Relaxed structures: NiSi

Films of NiSi with (001) faces were cut to different thicknesses. Each has the bulk's composition, and bare surfaces. The in-plane lattice was held at the bulk's, and all atoms relaxed.

The (001) surface of NiSi (P213), 4.5 Å film, relaxed in PBE (SIESTA):
8
Lattice="4.5258 0 0 0 4.5258 0 0 0 16.1368" pbc="T T F"
Si 3.834 2.884 6.615
Ni 2.933 0.672 6.786
Si 0.673 0.648 7.127
Ni 1.611 2.945 7.317
Ni 3.874 3.844 8.82
Si 2.936 1.615 9.01
Ni 0.67 1.591 9.351
Si 1.571 3.904 9.522

The (001) surface of NiSi (P213), 6.7 Å film, relaxed in PBE (SIESTA):
12
Lattice="4.5258 0 0 0 4.5258 0 0 0 18.3712" pbc="T T F"
Si 3.755 2.939 6.484
Ni 2.859 0.662 6.709
Si 0.597 0.694 7.125
Ni 1.55 2.933 7.421
Si 2.964 1.612 8.802
Ni 3.876 3.843 8.787
Ni 0.65 1.58 9.584
Si 1.562 3.875 9.57
Ni 2.976 0.67 10.95
Si 3.929 2.957 11.246
Ni 1.667 2.925 11.662
Si 0.771 0.676 11.888

The (001) surface of NiSi (P213), 8.9 Å film, relaxed in PBE (SIESTA):
16
Lattice="4.5258 0 0 0 4.5258 0 0 0 20.6056" pbc="T T F"
Si 3.768 2.928 6.428
Ni 2.888 0.634 6.672
Si 0.625 0.658 7.088
Ni 1.564 2.896 7.409
Si 3.016 1.596 8.741
Ni 3.918 3.853 8.768
Si 1.614 3.833 9.569
Ni 0.711 1.577 9.672
Ni 2.974 0.686 10.933
Si 3.877 2.956 11.037
Ni 1.655 2.936 11.837
Si 0.753 0.667 11.865
Ni 3.827 3.893 13.197
Si 2.887 1.605 13.518
Ni 0.625 1.629 13.933
Si 1.505 3.86 14.178
